Relaxed structures: Ag2V3S6Te

In Ag2V3S6Te, every Ag atom was replaced by Na, Cu or Au. Each began in the structure of Ag2V3S6Te, and the atoms and the lattice relaxed within its symmetry.

Ag2V3S6Te (P-62m), relaxed in LDA (VASP):
{"group": "P-62m", "cell": {"a": 5.375, "c": 7.923}, "sites": [["Ag", "2d", "1/3", "2/3", 0.5], ["S", "2e", 0, 0, 0.1734], ["S", "4h", "1/3", "2/3", 0.1862], ["Te", "1b", 0, 0, 0.5], ["V", "3f", 0, 0.3419, 0]]}

Ag2V3S6Te (P-62m), relaxed in vdW-DF-cx (SIESTA):
{"group": "P-62m", "cell": {"a": 5.455, "c": 8.123}, "sites": [["Ag", "2d", "1/3", "2/3", 0.5], ["S", "2e", 0, 0, 0.1731], ["S", "4h", "1/3", "2/3", 0.1845], ["Te", "1b", 0, 0, 0.5], ["V", "3f", 0, 0.3414, 0]]}

Na2V3S6Te (P-62m), relaxed in PBEsol (Quantum ESPRESSO):
{"group": "P-62m", "cell": {"a": 5.511, "c": 8.307}, "sites": [["Na", "2d", "1/3", "2/3", 0.5], ["S", "2e", 0, 0, 0.1698], ["S", "4h", "1/3", "2/3", 0.174], ["Te", "1b", 0, 0, 0.5], ["V", "3f", 0, 0.3377, 0]]}

Na2V3S6Te (P-62m), relaxed in LDA (VASP):
{"group": "P-62m", "cell": {"a": 5.462, "c": 8.228}, "sites": [["Na", "2d", "1/3", "2/3", 0.5], ["S", "2e", 0, 0, 0.1703], ["S", "4h", "1/3", "2/3", 0.1753], ["Te", "1b", 0, 0, 0.5], ["V", "3f", 0, 0.3379, 0]]}

Na2V3S6Te (P-62m), relaxed in vdW-DF-cx (SIESTA):
{"group": "P-62m", "cell": {"a": 5.552, "c": 8.425}, "sites": [["Na", "2d", "1/3", "2/3", 0.5], ["S", "2e", 0, 0, 0.169], ["S", "4h", "1/3", "2/3", 0.1747], ["Te", "1b", 0, 0, 0.5], ["V", "3f", 0, 0.3386, 0]]}

Cu2V3S6Te (P-62m), unstable to distortion according to a learned potential, relaxed in PBEsol (Quantum ESPRESSO):
{"group": "P-62m", "cell": {"a": 5.381, "c": 7.619}, "sites": [["Cu", "2d", "1/3", "2/3", 0.5], ["S", "2e", 0, 0, 0.1709], ["S", "4h", "1/3", "2/3", 0.2008], ["Te", "1b", 0, 0, 0.5], ["V", "3f", 0, 0.3506, 0]]}

Cu2V3S6Te (P-62m), unstable to distortion according to a learned potential, relaxed in LDA (VASP):
{"group": "P-62m", "cell": {"a": 5.339, "c": 7.572}, "sites": [["Cu", "2d", "1/3", "2/3", 0.5], ["S", "2e", 0, 0, 0.1712], ["S", "4h", "1/3", "2/3", 0.2015], ["Te", "1b", 0, 0, 0.5], ["V", "3f", 0, 0.3508, 0]]}

Cu2V3S6Te (P-62m), unstable to distortion according to a learned potential, relaxed in vdW-DF-cx (SIESTA):
{"group": "P-62m", "cell": {"a": 5.416, "c": 7.768}, "sites": [["Cu", "2d", "1/3", "2/3", 0.5], ["S", "2e", 0, 0, 0.1716], ["S", "4h", "1/3", "2/3", 0.1991], ["Te", "1b", 0, 0, 0.5], ["V", "3f", 0, 0.3497, 0]]}

Au2V3S6Te (P-62m), relaxed in PBEsol (Quantum ESPRESSO):
{"group": "P-62m", "cell": {"a": 5.439, "c": 7.824}, "sites": [["Au", "2d", "1/3", "2/3", 0.5], ["S", "2e", 0, 0, 0.172], ["S", "4h", "1/3", "2/3", 0.1892], ["Te", "1b", 0, 0, 0.5], ["V", "3f", 0, 0.3448, 0]]}

Au2V3S6Te (P-62m), relaxed in LDA (VASP):
{"group": "P-62m", "cell": {"a": 5.397, "c": 7.781}, "sites": [["Au", "2d", "1/3", "2/3", 0.5], ["S", "2e", 0, 0, 0.1721], ["S", "4h", "1/3", "2/3", 0.1896], ["Te", "1b", 0, 0, 0.5], ["V", "3f", 0, 0.345, 0]]}

Au2V3S6Te (P-62m), relaxed in vdW-DF-cx (SIESTA):
{"group": "P-62m", "cell": {"a": 5.461, "c": 7.983}, "sites": [["Au", "2d", "1/3", "2/3", 0.5], ["S", "2e", 0, 0, 0.173], ["S", "4h", "1/3", "2/3", 0.1877], ["Te", "1b", 0, 0, 0.5], ["V", "3f", 0, 0.3435, 0]]}

Au2V3S6Te (P-62m), held on the lattice of Ag2V3S6Te, relaxed in r2SCAN (VASP):
{"group": "P-62m", "cell": {"a": 5.531, "c": 8.039}, "sites": [["Au", "2d", "1/3", "2/3", 0.5], ["S", "2e", 0, 0, 0.1719], ["S", "4h", "1/3", "2/3", 0.1851], ["Te", "1b", 0, 0, 0.5], ["V", "3f", 0, 0.3422, 0]]}

Au2V3S6Te (P-62m), held on the lattice of Ag2V3S6Te, relaxed in PBEsol (Quantum ESPRESSO):
{"group": "P-62m", "cell": {"a": 5.422, "c": 7.985}, "sites": [["Au", "2d", "1/3", "2/3", 0.5], ["S", "2e", 0, 0, 0.1723], ["S", "4h", "1/3", "2/3", 0.1871], ["Te", "1b", 0, 0, 0.5], ["V", "3f", 0, 0.3435, 0]]}

Au2V3S6Te (P-62m), held on the lattice of Ag2V3S6Te, relaxed in LDA (VASP):
{"group": "P-62m", "cell": {"a": 5.375, "c": 7.923}, "sites": [["Au", "2d", "1/3", "2/3", 0.5], ["S", "2e", 0, 0, 0.1725], ["S", "4h", "1/3", "2/3", 0.188], ["Te", "1b", 0, 0, 0.5], ["V", "3f", 0, 0.3438, 0]]}

Au2V3S6Te (P-62m), held on the lattice of Ag2V3S6Te, relaxed in vdW-DF-cx (SIESTA):
{"group": "P-62m", "cell": {"a": 5.455, "c": 8.124}, "sites": [["Au", "2d", "1/3", "2/3", 0.5], ["S", "2e", 0, 0, 0.1729], ["S", "4h", "1/3", "2/3", 0.1857], ["Te", "1b", 0, 0, 0.5], ["V", "3f", 0, 0.3425, 0]]}
